Relaxed structures: HfAuZn4

In HfAuZn4, a fraction x of the Au atoms was replaced by Cu. Every composition used one cell of 12 atoms with 2 of these sites, and the atoms and the lattice relaxed.

HfAuZn4 (Cmmm), relaxed in r2SCAN (VASP):
{"group": "Cmmm", "cell": {"a": 4.302, "b": 7.456, "c": 5.898}, "sites": [["Au", "2d", 0, 0, 0.5], ["Hf", "2a", 0, 0, 0], ["Zn", "8n", 0, 0.3335, 0.2497]]}

HfAuZn4 (Cmmm), relaxed in PBEsol (GPAW):
{"group": "Cmmm", "cell": {"a": 4.278, "b": 7.417, "c": 5.862}, "sites": [["Au", "2d", 0, 0, 0.5], ["Hf", "2a", 0, 0, 0], ["Zn", "8n", 0, 0.3334, 0.2518]]}

Hf2CuAuZn8 (Immm), relaxed in PBEsol (GPAW):
{"group": "Immm", "cell": {"a": 4.243, "b": 7.368, "c": 11.578}, "sites": [["Au", "2c", 0, 0, 0.5], ["Cu", "2a", 0, 0, 0], ["Hf", "4i", 0, 0, 0.2467], ["Zn", "8l", 0, 0.3312, 0.1226], ["Zn", "8l", 0, 0.3357, 0.3811]]}

HfCuZn4 (Cmmm), relaxed in r2SCAN (VASP):
{"group": "Cmmm", "cell": {"a": 4.225, "b": 7.322, "c": 5.76}, "sites": [["Cu", "2d", 0, 0, 0.5], ["Hf", "2a", 0, 0, 0], ["Zn", "8n", 0, 0.3333, 0.2648]]}

HfCuZn4 (Cmmm), relaxed in PBEsol (GPAW):
{"group": "Cmmm", "cell": {"a": 4.203, "b": 7.286, "c": 5.73}, "sites": [["Cu", "2d", 0, 0, 0.5], ["Hf", "2a", 0, 0, 0], ["Zn", "8n", 0, 0.3334, 0.2655]]}
